Relaxed structures: SiO2

The amount of Nb in SiO2 was varied, by putting it in place of one Si atom in cells of 48, 24 and 12 atoms. In each cell the atoms and the lattice relaxed.

SiO2 (P41212), relaxed in r2SCAN+D3(BJ) (our DFT code):
{"group": "P4_12_12", "cell": {"a": 4.912, "c": 6.777}, "sites": [["O", "8b", 0.1237, 0.7649, 0.4386], ["Si", "4a", 0.1901, 0.1901, 0]]}

SiO2 (P41212), relaxed in HSEsol (VASP):
{"group": "P4_12_12", "cell": {"a": 5.04, "c": 7.038}, "sites": [["O", "8b", 0.0905, 0.7582, 0.422], ["Si", "4a", 0.2067, 0.2067, 0]]}

Nb substituting for Si in SiO2 (P41212), 6.25% Nb, spin-polarized, relaxed in HSE06 (our DFT code):
{"group": "C2", "cell": {"a": 14.169, "b": 14.61, "c": 10.112, "beta": 134.14}, "sites": [["Nb", "2a", 0, 0.1149, 0], ["O", "4c", 0.0383, 0.5801, 0.4132], ["O", "4c", 0.0387, 0.5429, 0.1605], ["O", "4c", 0.0469, 0.0668, 0.4239], ["O", "4c", 0.0897, 0.0366, 0.21], ["O", "4c", 0.1175, 0.9671, 0.8775], ["O", "4c", 0.12, 0.1937, 0.6638], ["O", "4c", 0.1207, 0.7092, 0.6558], ["O", "4c", 0.1225, 0.9051, 0.4142], ["O", "4c", 0.1242, 0.6701, 0.0824], ["O", "4c", 0.1258, 0.4216, 0.4147], ["O", "4c", 0.1276, 0.1963, 0.053], ["O", "4c", 0.1279, 0.4584, 0.8428], ["O", "4c", 0.2052, 0.2879, 0.3352], ["O", "4c", 0.2245, 0.8214, 0.0905], ["O", "4c", 0.228, 0.7884, 0.3498], ["O", "4c", 0.2466, 0.3548, 0.137], ["Si", "2a", 0, 0.6075, 0], ["Si", "2b", 0, 0.1297, 0.5], ["Si", "2b", 0, 0.6436, 0.5], ["Si", "4c", 0.0177, 0.5006, 0.2851], ["Si", "4c", 0.035, 0.9938, 0.2938], ["Si", "4c", 0.24, 0.7436, 0.2166], ["Si", "4c", 0.2417, 0.2625, 0.2195], ["Si", "4c", 0.2428, 0.8993, 0.998], ["Si", "4c", 0.2442, 0.3521, 0.4967]]}

Nb substituting for Si in SiO2 (P41212), 6.25% Nb, spin-polarized, relaxed in PBEsol (our DFT code):
{"group": "C2", "cell": {"a": 13.989, "b": 14.514, "c": 10.018, "beta": 133.79}, "sites": [["Nb", "2a", 0, 0.1107, 0], ["O", "4c", 0.0452, 0.5849, 0.4193], ["O", "4c", 0.0456, 0.5362, 0.1664], ["O", "4c", 0.0568, 0.0697, 0.434], ["O", "4c", 0.0971, 0.0323, 0.2133], ["O", "4c", 0.1174, 0.9718, 0.872], ["O", "4c", 0.1181, 0.197, 0.6704], ["O", "4c", 0.1197, 0.7156, 0.6604], ["O", "4c", 0.1223, 0.9029, 0.4191], ["O", "4c", 0.1241, 0.6645, 0.0736], ["O", "4c", 0.1265, 0.4193, 0.428], ["O", "4c", 0.127, 0.1935, 0.0497], ["O", "4c", 0.1286, 0.462, 0.8333], ["O", "4c", 0.198, 0.2854, 0.3313], ["O", "4c", 0.2153, 0.8222, 0.0785], ["O", "4c", 0.2201, 0.7835, 0.3411], ["O", "4c", 0.2348, 0.3594, 0.1282], ["Si", "2a", 0, 0.6018, 0], ["Si", "2b", 0, 0.1325, 0.5], ["Si", "2b", 0, 0.6488, 0.5], ["Si", "4c", 0.021, 0.5005, 0.2934], ["Si", "4c", 0.0389, 0.9943, 0.2989], ["Si", "4c", 0.2365, 0.7419, 0.2081], ["Si", "4c", 0.2372, 0.264, 0.2147], ["Si", "4c", 0.2433, 0.9026, 0.9982], ["Si", "4c", 0.2445, 0.3495, 0.5001]]}

Nb substituting for Si in SiO2 (P41212), 6.25% Nb, spin-polarized, relaxed in r2SCAN (our DFT code):
{"group": "C2", "cell": {"a": 13.83, "b": 14.353, "c": 9.903, "beta": 133.8}, "sites": [["Nb", "2a", 0, 0.1145, 0], ["O", "4c", 0.0489, 0.5317, 0.1699], ["O", "4c", 0.0522, 0.584, 0.4279], ["O", "4c", 0.0613, 0.0707, 0.4398], ["O", "4c", 0.1032, 0.0352, 0.2181], ["O", "4c", 0.1162, 0.978, 0.8766], ["O", "4c", 0.1175, 0.1988, 0.6742], ["O", "4c", 0.1184, 0.7152, 0.6668], ["O", "4c", 0.1202, 0.9019, 0.415], ["O", "4c", 0.1235, 0.6605, 0.0682], ["O", "4c", 0.1249, 0.1984, 0.0384], ["O", "4c", 0.1274, 0.4147, 0.4325], ["O", "4c", 0.1277, 0.4626, 0.827], ["O", "4c", 0.2005, 0.2836, 0.3301], ["O", "4c", 0.2091, 0.8239, 0.0748], ["O", "4c", 0.2163, 0.7772, 0.339], ["O", "4c", 0.2397, 0.3639, 0.1312], ["Si", "2a", 0, 0.5973, 0], ["Si", "2b", 0, 0.1341, 0.5], ["Si", "2b", 0, 0.6485, 0.5], ["Si", "4c", 0.0243, 0.4983, 0.2996], ["Si", "4c", 0.0422, 0.9965, 0.3006], ["Si", "4c", 0.2338, 0.7401, 0.2034], ["Si", "4c", 0.2387, 0.2658, 0.2103], ["Si", "4c", 0.2406, 0.9061, 0.9997], ["Si", "4c", 0.2467, 0.3457, 0.5023]]}

Nb substituting for Si in SiO2 (P41212), 6.25% Nb, spin-polarized, relaxed in r2SCAN+D3(BJ) (our DFT code):
{"group": "C2", "cell": {"a": 13.542, "b": 14.103, "c": 9.725, "beta": 133.58}, "sites": [["Nb", "2a", 0, 0.1158, 0], ["O", "4c", 0.0545, 0.5228, 0.1757], ["O", "4c", 0.0625, 0.5851, 0.4394], ["O", "4c", 0.0701, 0.0743, 0.4495], ["O", "4c", 0.1126, 0.0357, 0.2233], ["O", "4c", 0.1152, 0.9873, 0.8791], ["O", "4c", 0.116, 0.7181, 0.675], ["O", "4c", 0.1164, 0.204, 0.6802], ["O", "4c", 0.1172, 0.9003, 0.4142], ["O", "4c", 0.1221, 0.201, 0.0255], ["O", "4c", 0.1232, 0.6533, 0.0592], ["O", "4c", 0.1273, 0.4641, 0.8142], ["O", "4c", 0.1293, 0.4087, 0.4453], ["O", "4c", 0.196, 0.8262, 0.0642], ["O", "4c", 0.199, 0.2806, 0.3264], ["O", "4c", 0.2064, 0.7684, 0.3319], ["O", "4c", 0.2381, 0.3702, 0.1281], ["Si", "2a", 0, 0.5892, 0], ["Si", "2b", 0, 0.1386, 0.5], ["Si", "2b", 0, 0.6505, 0.5], ["Si", "4c", 0.029, 0.4955, 0.3103], ["Si", "4c", 0.0471, 0.9995, 0.3045], ["Si", "4c", 0.2284, 0.7379, 0.1947], ["Si", "4c", 0.2379, 0.2681, 0.2029], ["Si", "4c", 0.238, 0.9111, 0.0023], ["Si", "4c", 0.25, 0.8408, 0.4934]]}

Nb substituting for Si in SiO2 (P41212), 12.5% Nb, spin-polarized, relaxed in HSE06 (our DFT code):
{"group": "C2", "cell": {"a": 16.576, "b": 7.543, "c": 7.064, "beta": 114.98}, "sites": [["Nb", "2a", 0, 0.7694, 0], ["O", "4c", 0.0403, 0.403, 0.7048], ["O", "4c", 0.0709, 0.9316, 0.2087], ["O", "4c", 0.0796, 0.1601, 0.4981], ["O", "4c", 0.0928, 0.609, 0.0267], ["O", "4c", 0.1767, 0.877, 0.6075], ["O", "4c", 0.1805, 0.3122, 0.0462], ["O", "4c", 0.1913, 0.578, 0.8142], ["O", "4c", 0.2131, 0.1301, 0.3944], ["Si", "2b", 0, 0.2796, 0.5], ["Si", "4c", 0.1279, 0.4755, 0.8988], ["Si", "4c", 0.1353, 0.0237, 0.4258], ["Si", "4c", 0.2441, 0.7252, 0.7458]]}

Nb substituting for Si in SiO2 (P41212), 12.5% Nb, spin-polarized, relaxed in PBEsol (our DFT code):
{"group": "C2", "cell": {"a": 16.476, "b": 7.533, "c": 7.001, "beta": 114.85}, "sites": [["Nb", "2a", 0, 0.7753, 0], ["O", "4c", 0.0368, 0.4097, 0.7078], ["O", "4c", 0.0711, 0.9397, 0.2082], ["O", "4c", 0.0825, 0.1658, 0.5087], ["O", "4c", 0.094, 0.6124, 0.0377], ["O", "4c", 0.173, 0.8722, 0.613], ["O", "4c", 0.1757, 0.3058, 0.0519], ["O", "4c", 0.1944, 0.5708, 0.8245], ["O", "4c", 0.2189, 0.1246, 0.4101], ["Si", "2b", 0, 0.2853, 0.5], ["Si", "4c", 0.1268, 0.4748, 0.9057], ["Si", "4c", 0.1365, 0.0244, 0.4332], ["Si", "4c", 0.2436, 0.7196, 0.7445]]}

Nb substituting for Si in SiO2 (P41212), 12.5% Nb, spin-polarized, relaxed in r2SCAN (our DFT code):
{"group": "C2", "cell": {"a": 16.323, "b": 7.479, "c": 6.939, "beta": 114.82}, "sites": [["Nb", "2a", 0, 0.7778, 0], ["O", "4c", 0.0347, 0.4139, 0.7092], ["O", "4c", 0.0699, 0.9435, 0.2137], ["O", "4c", 0.0844, 0.1699, 0.5173], ["O", "4c", 0.096, 0.6132, 0.0444], ["O", "4c", 0.1729, 0.8712, 0.6184], ["O", "4c", 0.1735, 0.3009, 0.0523], ["O", "4c", 0.1951, 0.5662, 0.8269], ["O", "4c", 0.2205, 0.1225, 0.415], ["Si", "2b", 0, 0.2896, 0.5], ["Si", "4c", 0.1264, 0.4734, 0.9089], ["Si", "4c", 0.1371, 0.0256, 0.4398], ["Si", "4c", 0.2438, 0.716, 0.7449]]}

Nb substituting for Si in SiO2 (P41212), 12.5% Nb, spin-polarized, relaxed in r2SCAN+D3(BJ) (our DFT code):
{"group": "C2", "cell": {"a": 15.958, "b": 7.365, "c": 6.842, "beta": 114.86}, "sites": [["Nb", "2a", 0, 0.7864, 0], ["O", "4c", 0.0292, 0.426, 0.7122], ["O", "4c", 0.0657, 0.9538, 0.2233], ["O", "4c", 0.0895, 0.1799, 0.5386], ["O", "4c", 0.0997, 0.6199, 0.0585], ["O", "4c", 0.1662, 0.291, 0.0588], ["O", "4c", 0.1701, 0.8649, 0.6301], ["O", "4c", 0.1999, 0.5526, 0.8392], ["O", "4c", 0.2263, 0.1135, 0.4308], ["Si", "2b", 0, 0.3006, 0.5], ["Si", "4c", 0.1253, 0.4719, 0.9179], ["Si", "4c", 0.1381, 0.0266, 0.4544], ["Si", "4c", 0.2445, 0.7063, 0.7452]]}

Nb substituting for Si in SiO2 (P41212), 25% Nb, spin-polarized, relaxed in HSE06 (our DFT code):
12
Lattice="5.2532 -0.3628 0.0265 -0.3628 5.2532 -0.0265 0.0365 -0.0365 7.9921" pbc="T T T"
Nb 1.12 1.12 0
O 1.26 4.916 1.079
O 0.854 2.353 1.416
Si 1.149 3.744 2.183
O 2.553 3.645 2.962
O -0.06 4.045 3.201
Si 3.781 3.745 3.996
O 4.081 -0.096 4.791
O 3.681 2.517 5.03
Si 3.78 1.112 5.809
O 2.39 0.818 6.576
O 4.953 1.223 6.913

Nb substituting for Si in SiO2 (P41212), 25% Nb, spin-polarized, relaxed in PBEsol (our DFT code):
12
Lattice="5.2182 -0.3934 0.0376 -0.3934 5.2182 -0.0376 0.0521 -0.0521 7.9832" pbc="T T T"
Nb 1.072 1.072 0
O 1.228 4.852 1.071
O 0.778 2.283 1.432
Si 1.155 3.673 2.183
O 2.615 3.538 2.87
O 0.022 3.994 3.293
Si 3.768 3.715 3.992
O 4.046 -0.031 4.691
O 3.59 2.563 5.113
Si 3.725 1.102 5.8
O 2.335 0.726 6.551
O 4.904 1.176 6.912

Nb substituting for Si in SiO2 (P41212), 25% Nb, spin-polarized, relaxed in r2SCAN (our DFT code):
12
Lattice="5.115 -0.4037 0.0603 -0.4037 5.115 -0.0603 0.0851 -0.0851 7.7631" pbc="T T T"
Nb 0.942 0.942 0
O 1.189 4.498 0.833
O 0.828 2.014 1.574
Si 1.221 3.494 2.101
O 2.719 3.478 2.702
O 0.173 3.959 3.235
Si 3.795 3.71 3.882
O 4.044 0.088 4.528
O 3.563 2.634 5.061
Si 3.58 1.136 5.662
O 2.099 0.743 6.189
O 4.583 1.104 6.93

Nb substituting for Si in SiO2 (P41212), 25% Nb, spin-polarized, relaxed in r2SCAN+D3(BJ) (our DFT code):
12
Lattice="4.9827 -0.4051 0.0767 -0.4051 4.9827 -0.0767 0.1089 -0.1089 7.4815" pbc="T T T"
Nb 0.823 0.823 0
O 1.118 4.175 0.649
O 0.859 1.782 1.651
Si 1.275 3.308 2.007
O 2.816 3.364 2.492
O 0.333 3.878 3.186
Si 3.79 3.681 3.741
O 3.987 0.224 4.295
O 3.473 2.707 4.99
Si 3.417 1.166 5.475
O 1.891 0.75 5.83
O 4.284 1.009 6.832

Nb substituting for Si in SiO2 (P41212), 25% Nb, spin-polarized, relaxed in HSEsol (VASP):
12
Lattice="5.2341 -0.3708 0.0256 -0.3708 5.2341 -0.0256 0.0352 -0.0352 7.9763" pbc="T T T"
Nb 1.117 1.117 0
O 1.248 4.909 1.083
O 0.841 2.349 1.402
Si 1.134 3.732 2.176
O 2.53 3.626 2.96
O -0.074 4.03 3.189
Si 3.757 3.722 3.988
O 4.065 -0.109 4.787
O 3.661 2.495 5.016
Si 3.767 1.099 5.8
O 2.384 0.806 6.574
O 4.945 1.213 6.893
